Relaxed structures: Ga3AlAs4

One point defect at a time was put into Ga3AlAs4: As-on-Al antisite; Al-on-Ga antisite (site 2 of 2); Al-on-As antisite (next to 2 Al and 2 Ga). The perfect cell has 32 atoms. Its lattice was held, and the atoms relaxed.

Ga3AlAs4 (Pmm2), relaxed in PBEsol (GPAW):
{"group": "Pmm2", "cell": {"a": 4.026, "b": 8.053, "c": 5.677}, "sites": [["Al", "1d", 0.5, 0.5, 0.5008], ["As", "1a", 0, 0, 0.7496], ["As", "1b", 0, 0.5, 0.7491], ["As", "2h", 0.5, 0.2506, 0.2506], ["Ga", "1c", 0.5, 0, 0.4993], ["Ga", "2g", 0, 0.2498, 0]]}

A neutral As-on-Al antisite in Ga3AlAs4 (Pmm2), 32-atom cell, relaxed in PBEsol (GPAW):
{"group": "Fmm2", "cell": {"a": 16.105, "b": 16.106, "c": 11.355}, "sites": [["Al", "4a", 0, 0, 0.3753], ["Al", "8d", 0.2482, 0, 0.3746], ["As", "4a", 0, 0, 0.8762], ["As", "8c", 0, 0.1241, 0.2501], ["As", "8c", 0, 0.1303, 0.744], ["As", "8d", 0.1242, 0, 0.4993], ["As", "8d", 0.1321, 0, 0.0063], ["As", "16e", 0.1253, 0.2497, 0.9991], ["As", "16e", 0.2497, 0.1251, 0.751], ["Ga", "8b", 0.25, 0.25, 0.3747], ["Ga", "8c", 0, 0.2486, 0.3753], ["Ga", "16e", 0.1255, 0.1263, 0.1266], ["Ga", "16e", 0.1263, 0.1254, 0.6233]]}

A neutral Al-on-Ga antisite (site 2 of 2) in Ga3AlAs4 (Pmm2), 32-atom cell, relaxed in PBEsol (GPAW):
{"group": "Fmm2", "cell": {"a": 16.105, "b": 16.106, "c": 11.355}, "sites": [["Al", "4a", 0, 0, 0.6245], ["Al", "8b", 0.25, 0.25, 0.1255], ["Al", "8c", 0, 0.25, 0.1252], ["As", "8c", 0, 0.1251, 0.5005], ["As", "8c", 0, 0.1252, 0.0003], ["As", "8d", 0.1247, 0, 0.7495], ["As", "8d", 0.125, 0, 0.2498], ["As", "16e", 0.125, 0.25, 0.7495], ["As", "16e", 0.25, 0.1253, 0.0004], ["Ga", "4a", 0, 0, 0.1247], ["Ga", "8d", 0.2499, 0, 0.1248], ["Ga", "16e", 0.125, 0.125, 0.375], ["Ga", "16e", 0.1251, 0.1248, 0.875]]}

A neutral Al-on-As antisite (next to 2 Al and 2 Ga) in Ga3AlAs4 (Pmm2), 32-atom cell, spin-polarized, relaxed in PBEsol (GPAW):
{"group": "Fmm2", "cell": {"a": 16.105, "b": 16.106, "c": 11.355}, "sites": [["Al", "4a", 0, 0, 0.1281], ["Al", "8d", 0.1256, 0, 0.5007], ["Al", "8d", 0.1274, 0, 0.9908], ["As", "4a", 0, 0, 0.624], ["As", "8b", 0.25, 0.25, 0.1253], ["As", "8c", 0, 0.2499, 0.6266], ["As", "8d", 0.2483, 0, 0.1251], ["As", "16e", 0.125, 0.1258, 0.3779], ["As", "16e", 0.1255, 0.1266, 0.8726], ["Ga", "8c", 0, 0.1245, 0.7487], ["Ga", "8c", 0, 0.1249, 0.2519], ["Ga", "16e", 0.1248, 0.2495, 0.002], ["Ga", "16e", 0.2482, 0.1256, 0.25]]}
